Computed properties of Sc3Ru3Ge2Si (P-62m)

The starting structure is a calculated one from the Open Quantum Materials Database.

Method
Our DFT code relaxed the cell in r2SCAN, with our DFT code's soft PAW datasets, plane waves to 500 eV, Gaussian smearing of 0.1 eV. That geometry also served for the hybrid HSE06 (our DFT code). A copy was also relaxed with PBEsol (our DFT code) and the machine-learned potential SevenNet-0.

Computing times, on virtual CPUs of a shared AMD EPYC server
Method | k-points | One run
r2SCAN (our DFT code) | 6×6×10 | 75 s on 1 CPU
r2SCAN (VASP) | 6×6×10 | not given
PBEsol (our DFT code) | 6×6×10 | 51 s on 1 CPU
r2SCAN+SOC (our DFT code) | 6×6×10 | 2.6 min on 2 CPUs
HSE06 (our DFT code) | 6×6×10 | 2.5 min on 8 CPUs
SevenNet-0 | n/a | under 1 s on 1 CPU
PBEsol+DMFT (w2dynamics) | 10×6×6 | not given
One run is the wall time to compute the 9-atom cell from scratch, at fixed geometry with those k-points, plus any analysis of its bands, orbitals and charges, which differs between methods. DMFT's k-points and times are for primitive cells, which can have fewer atoms, and one run covers its bands and all the iterations of its loop.

HSE06 tends to make a metal's bands too wide and its moments too large, so a GGA is often nearer to measurement. The density of states is a broadened average over interpolated bands, and can be 20% or more from the value at the Fermi level itself.

Structure
data_Sc3Ru3Ge2Si
_symmetry_space_group_name_H-M 'P-62m'
_symmetry_Int_Tables_number 189
_cell_length_a 6.957
_cell_length_b 6.957
_cell_length_c 3.382
_cell_angle_alpha 90
_cell_angle_beta 90
_cell_angle_gamma 120
loop_
_atom_site_label
_atom_site_fract_x
_atom_site_fract_y
_atom_site_fract_z
Si1 0 0 0
Sc1 0 0.6031 0
Ge1 0.3333 0.6667 0.5
Ru1 0 0.2465 0.5

Stability
At 0 K, PBEsol finds no imaginary vibration at the zone centre.

Properties
Formation energy (eV/atom): r2SCAN gives −0.970, PBEsol gives −0.932, SevenNet-0 gives −0.905
Volume per atom (Å³): r2SCAN gives 15.75, PBEsol gives 15.44, SevenNet-0 gives 16.05
Bulk modulus (GPa): PBEsol gives 165, SevenNet-0 gives 152
Density of states at E_F (states/eV per atom): r2SCAN gives 0.24, HSE06 gives 0.13, PBEsol gives 0.30
Shear modulus (GPa): PBEsol gives 97, SevenNet-0 gives 39
Debye temperature from elasticity (K): PBEsol gives 484, SevenNet-0 gives 312
Highest phonon at Γ (cm⁻¹): PBEsol gives 409, SevenNet-0 gives 369

It has no band gap in r2SCAN, and the states at the Fermi level are mainly Ru d and Sc d. It has none in HSE06 either. Dynamical mean-field theory (PBEsol+DMFT in w2dynamics; U = 4.7 eV and J = 0.62 eV on Ru d) describes the paramagnet at 600 K. Such results depend on U and J. The paramagnet is a Fermi liquid. It has a mass enhancement of 1.1 and no large unscreened d moment.